Relaxed structures: CuO

In a sheet of CuO, every Cu atom was replaced by Ni, Ge or Pb. Each began in the structure of CuO, and the atoms and the in-plane lattice relaxed within its symmetry.

A sheet of PbO, relaxed in PBE (CP2K):
4
Lattice="4.0959 0 0 0 4.0959 0 0 0 13.6375" pbc="T T F"
Pb 3.072 3.072 5.622
O 3.072 1.024 6.819
O 1.024 3.072 6.819
Pb 1.024 1.024 8.015

A sheet of NiO, held on the lattice of CuO, spin-polarized, relaxed in PBEsol (VASP):
4
Lattice="3.813 0 0 0 3.813 0 0 0 15.3038" pbc="T T F"
Ni 0.953 0.953 7.652
O 2.86 0.953 7.652
O 0.953 2.86 7.652
Ni 2.86 2.86 7.652

A sheet of NiO, held on the lattice of CuO, spin-polarized, relaxed in PBE (CP2K):
4
Lattice="3.8799 0 0 0 3.8799 0 0 0 15.3038" pbc="T T F"
Ni 0.97 0.97 7.652
O 2.91 0.97 7.652
O 0.97 2.91 7.652
Ni 2.91 2.91 7.652
